Relaxed structures: Ni6MnSe8

One point defect at a time was put into Ni6MnSe8: Se vacancy (5-fold site); Se vacancy (6-fold site). The perfect cell has 30 atoms. Its lattice was held, and the atoms relaxed.

A neutral Se vacancy (5-fold site) in Ni6MnSe8 (Fm-3m), 30-atom cell, spin-polarized, relaxed in PBE:
{"group": "Amm2", "cell": {"a": 9.998, "b": 9.998, "c": 9.998}, "sites": [["Mn", "2a", 0, 0, 0.0097], ["Mn", "2b", 0.5, 0, 0.4554], ["Ni", "4c", 0.2422, 0, 0.7541], ["Ni", "4c", 0.262, 0, 0.2648], ["Ni", "4d", 0, 0.2471, 0.744], ["Ni", "4e", 0.5, 0.2334, 0.2534], ["Ni", "8f", 0.2464, 0.2485, 0.5008], ["Se", "2a", 0, 0, 0.2527], ["Se", "2a", 0, 0, 0.762], ["Se", "2b", 0.5, 0, 0.2154], ["Se", "4c", 0.2457, 0, 0.0001], ["Se", "4c", 0.2633, 0, 0.511], ["Se", "4d", 0, 0.2452, 0.9967], ["Se", "4e", 0.5, 0.2395, 0.5018], ["Se", "8f", 0.2573, 0.2428, 0.751]]}

A neutral Se vacancy (6-fold site) in Ni6MnSe8 (Fm-3m), 30-atom cell, spin-polarized, relaxed in PBE:
{"group": "P-4m2", "cell": {"a": 7.07, "c": 9.998}, "sites": [["Mn", "2g", 0, 0.5, 0.2424], ["Ni", "2e", 0, 0, 0.2477], ["Ni", "2f", 0.5, 0.5, 0.255], ["Ni", "4h", 0.247, 0.247, 0], ["Ni", "4i", 0.2563, 0.2563, 0.5], ["Se", "1a", 0, 0, 0], ["Se", "1b", 0.5, 0.5, 0], ["Se", "1c", 0.5, 0.5, 0.5], ["Se", "2g", 0, 0.5, 0.4905], ["Se", "2g", 0, 0.5, 0.9992], ["Se", "8l", 0.2413, 0.2508, 0.2554]]}
